Relaxed structures: In3Ga4AlSe8

A uniaxial stress strained In3Ga4AlSe8 along [1-100]. Positive strain is tensile. Indices refer to the conventional cell of the ordered crystal (P3m1). The atoms and the rest of the lattice relaxed, so that the only stress is the imposed one.

In3Ga4AlSe8 (P3m1), -1% uniaxial strain along [1-100], relaxed in PBE+D3(BJ) (VASP):
{"group": "Cm", "cell": {"a": 6.616, "b": 3.869, "c": 32.583, "beta": 90.0}, "sites": [["Al", "2a", 0.4994, 0.5, 0.9604], ["Ga", "2a", 0.1659, 0.5, 0.7183], ["Ga", "2a", 0.1663, 0.5, 0.7935], ["Ga", "2a", 0.3341, 0, 0.2023], ["Ga", "2a", 0.4995, 0.5, 0.0367], ["In", "2a", 0, 0, 0.5471], ["In", "2a", 0.3345, 0, 0.2827], ["In", "2a", 0.4999, 0.5, 0.4617], ["Se", "2a", 0.0004, 0, 0.6833], ["Se", "2a", 0.0008, 0, 0.8287], ["Se", "2a", 0.1648, 0.5, 0.9265], ["Se", "2a", 0.165, 0.5, 0.0722], ["Se", "2a", 0.3352, 0, 0.4191], ["Se", "2a", 0.3353, 0, 0.59], ["Se", "2a", 0.4992, 0.5, 0.3255], ["Se", "2a", 0.4997, 0.5, 0.167]]}

In3Ga4AlSe8 (P3m1), +1% uniaxial strain along [1-100], relaxed in PBE+D3(BJ) (VASP):
{"group": "Cm", "cell": {"a": 6.749, "b": 3.849, "c": 32.425, "beta": 90.0}, "sites": [["Al", "2a", 0.4995, 0.5, 0.0397], ["Ga", "2a", 0.1679, 0.5, 0.7981], ["Ga", "2a", 0.3323, 0, 0.2819], ["Ga", "2a", 0.3326, 0, 0.2064], ["Ga", "2a", 0.4996, 0.5, 0.963], ["In", "2a", 0, 0, 0.5384], ["In", "2a", 0.1677, 0.5, 0.7172], ["In", "2a", 0.5, 0.5, 0.4526], ["Se", "2a", 0, 0, 0.3167], ["Se", "2a", 0.0002, 0, 0.8331], ["Se", "2a", 0.0004, 0, 0.1713], ["Se", "2a", 0.1684, 0.5, 0.41], ["Se", "2a", 0.1685, 0.5, 0.5808], ["Se", "2a", 0.3317, 0, 0.0733], ["Se", "2a", 0.3319, 0, 0.9277], ["Se", "2a", 0.4993, 0.5, 0.6747]]}

In3Ga4AlSe8 (P3m1), +2% uniaxial strain along [1-100], relaxed in PBE+D3(BJ) (VASP):
{"group": "Cm", "cell": {"a": 6.816, "b": 3.84, "c": 32.342, "beta": 90.0}, "sites": [["Al", "2a", 0.499, 0.5, 0.9602], ["Ga", "2a", 0.1692, 0.5, 0.2018], ["Ga", "2a", 0.3311, 0, 0.718], ["Ga", "2a", 0.3318, 0, 0.7937], ["Ga", "2a", 0.4992, 0.5, 0.0371], ["In", "2a", 0.0002, 0, 0.4615], ["In", "2a", 0.1689, 0.5, 0.2829], ["In", "2a", 0.5, 0.5, 0.5476], ["Se", "2a", 0.0006, 0, 0.1668], ["Se", "2a", 0.0006, 0, 0.8286], ["Se", "2a", 0.1701, 0.5, 0.59], ["Se", "2a", 0.1703, 0.5, 0.4192], ["Se", "2a", 0.3301, 0, 0.9267], ["Se", "2a", 0.3305, 0, 0.0723], ["Se", "2a", 0.4988, 0.5, 0.3252], ["Se", "2a", 0.4998, 0.5, 0.6834]]}

In3Ga4AlSe8 (P3m1), +2% uniaxial strain along [1-100], other dimensions held, relaxed in PBE+D3(BJ) (VASP):
{"group": "Cm", "cell": {"a": 6.816, "b": 3.858, "c": 32.505, "beta": 90.0}, "sites": [["Al", "2a", 0.4993, 0.5, 0.0397], ["Ga", "2a", 0.1687, 0.5, 0.7979], ["Ga", "2a", 0.3315, 0, 0.2819], ["Ga", "2a", 0.332, 0, 0.2064], ["Ga", "2a", 0.4995, 0.5, 0.9631], ["In", "2a", 0.0003, 0, 0.5384], ["In", "2a", 0.1683, 0.5, 0.7172], ["In", "2a", 0.4999, 0.5, 0.4527], ["Se", "2a", 0.0003, 0, 0.1718], ["Se", "2a", 0.0005, 0, 0.8326], ["Se", "2a", 0.1693, 0.5, 0.4105], ["Se", "2a", 0.1698, 0.5, 0.5804], ["Se", "2a", 0.3308, 0, 0.0729], ["Se", "2a", 0.3311, 0, 0.9281], ["Se", "2a", 0.4989, 0.5, 0.6751], ["Se", "2a", 0.4998, 0.5, 0.3163]]}
